Relaxed structures: InGa3Te4

Biaxial strain was applied to InGa3Te4 in the (0001) plane. Positive strain is tensile. The atoms and the rest of the lattice relaxed, so that the only stress is the imposed one.

InGa3Te4 (P3m1), -1.6% biaxial strain in the (0001) plane, relaxed in PBE+D3(BJ) (GPAW):
{"group": "P3m1", "cell": {"a": 4.067, "c": 16.969}, "sites": [["Ga", "1a", 0, 0, 0.0818], ["Ga", "1c", "2/3", "1/3", 0.4263], ["Ga", "1c", "2/3", "1/3", 0.5705], ["In", "1a", 0, 0, 0.9284], ["Te", "1b", "1/3", "2/3", 0.3505], ["Te", "1b", "1/3", "2/3", 0.6462], ["Te", "1c", "2/3", "1/3", 0.1578], ["Te", "1c", "2/3", "1/3", 0.8385]]}

InGa3Te4 (P3m1), -0.8% biaxial strain in the (0001) plane, relaxed in PBE+D3(BJ) (GPAW):
{"group": "P3m1", "cell": {"a": 4.1, "c": 16.877}, "sites": [["Ga", "1a", 0, 0, 0.0823], ["Ga", "1c", "2/3", "1/3", 0.4259], ["Ga", "1c", "2/3", "1/3", 0.5709], ["In", "1a", 0, 0, 0.9279], ["Te", "1b", "1/3", "2/3", 0.3505], ["Te", "1b", "1/3", "2/3", 0.6461], ["Te", "1c", "2/3", "1/3", 0.1578], ["Te", "1c", "2/3", "1/3", 0.8386]]}

InGa3Te4 (P3m1), +0.8% biaxial strain in the (0001) plane, relaxed in PBE+D3(BJ) (GPAW):
{"group": "P3m1", "cell": {"a": 4.166, "c": 16.687}, "sites": [["Ga", "1a", 0, 0, 0.0832], ["Ga", "1c", "2/3", "1/3", 0.4249], ["Ga", "1c", "2/3", "1/3", 0.5718], ["In", "1a", 0, 0, 0.9269], ["Te", "1b", "1/3", "2/3", 0.3506], ["Te", "1b", "1/3", "2/3", 0.646], ["Te", "1c", "2/3", "1/3", 0.1578], ["Te", "1c", "2/3", "1/3", 0.8388]]}

InGa3Te4 (P3m1), +1.6% biaxial strain in the (0001) plane, relaxed in PBE+D3(BJ) (GPAW):
{"group": "P3m1", "cell": {"a": 4.199, "c": 16.548}, "sites": [["Ga", "1a", 0, 0, 0.0841], ["Ga", "1c", "2/3", "1/3", 0.4241], ["Ga", "1c", "2/3", "1/3", 0.5725], ["In", "1a", 0, 0, 0.9262], ["Te", "1b", "1/3", "2/3", 0.3503], ["Te", "1b", "1/3", "2/3", 0.6461], ["Te", "1c", "2/3", "1/3", 0.1581], ["Te", "1c", "2/3", "1/3", 0.8386]]}

InGa3Te4 (P3m1), +1.6% biaxial strain in the (0001) plane, other dimensions held, relaxed in PBE+D3(BJ) (GPAW):
{"group": "P3m1", "cell": {"a": 4.199, "c": 16.786}, "sites": [["Ga", "1a", 0, 0, 0.083], ["Ga", "1c", "2/3", "1/3", 0.4251], ["Ga", "1c", "2/3", "1/3", 0.5716], ["In", "1a", 0, 0, 0.927], ["Te", "1b", "1/3", "2/3", 0.352], ["Te", "1b", "1/3", "2/3", 0.6446], ["Te", "1c", "2/3", "1/3", 0.1564], ["Te", "1c", "2/3", "1/3", 0.8404]]}
